Orthorhombic Cr2AsSb from first principles

The starting structure is that of FeAs (Pnma), with Fe replaced by Cr and half of the As replaced by Sb in one ordered arrangement.

We optimised the atoms and lattice with plane-wave PBEsol in VASP, keeping the symmetry. For comparison we relaxed it with the machine-learned potential PET-OMat-S.

Computing times, on virtual CPUs of a shared server
Method | k-points | One run
PBEsol (VASP) | 11×7×6 | 1.8 min on 8 CPUs
PET-OMat-S | n/a | under 1 s on 1 CPU
One run is the wall time to compute the 8-atom cell from scratch, at fixed geometry with those k-points, plus any analysis of its bands, orbitals and charges, which differs between methods.

The density of states is a broadened average over interpolated bands, and can be 20% or more from the value at the Fermi level itself. Bulk Cr2AsSb was computed with parallel spins. At its relaxed geometry under PBEsol, one antiparallel start ends within 15 meV per magnetic atom, so the true order is left open.

data_Cr2AsSb
_symmetry_space_group_name_H-M 'Pmn21'
_symmetry_Int_Tables_number 31
_cell_length_a 3.64
_cell_length_b 5.816
_cell_length_c 6.398
_cell_angle_alpha 90
_cell_angle_beta 90
_cell_angle_gamma 90
loop_
_atom_site_label
_atom_site_fract_x
_atom_site_fract_y
_atom_site_fract_z
Cr1 0 0.2285 0.7119
Cr2 0 0.765 0.7874
As1 0 0.0394 0.081
Sb1 0 0.5382 0.4197

Formation energy (eV/atom): PBEsol gives 0.023, PET-OMat-S gives 0.002
Spin moment per atom (μB): PBEsol gives 1.20
Volume per atom (Å³): PBEsol gives 16.93, PET-OMat-S gives 18.36
Bulk modulus (GPa): PET-OMat-S gives 58
Density of states at E_F (states/eV per atom): PBEsol gives 0.59

It has no band gap in PBEsol, and the states at the Fermi level are mainly Cr d.

A sample of this composition has been made, with a cell that fits P63/mmc (Abubaker, 2015).

At 0 K, PET-OMat-S finds no imaginary vibration in a supercell of 64 atoms. In PBEsol it is unstable against its elements.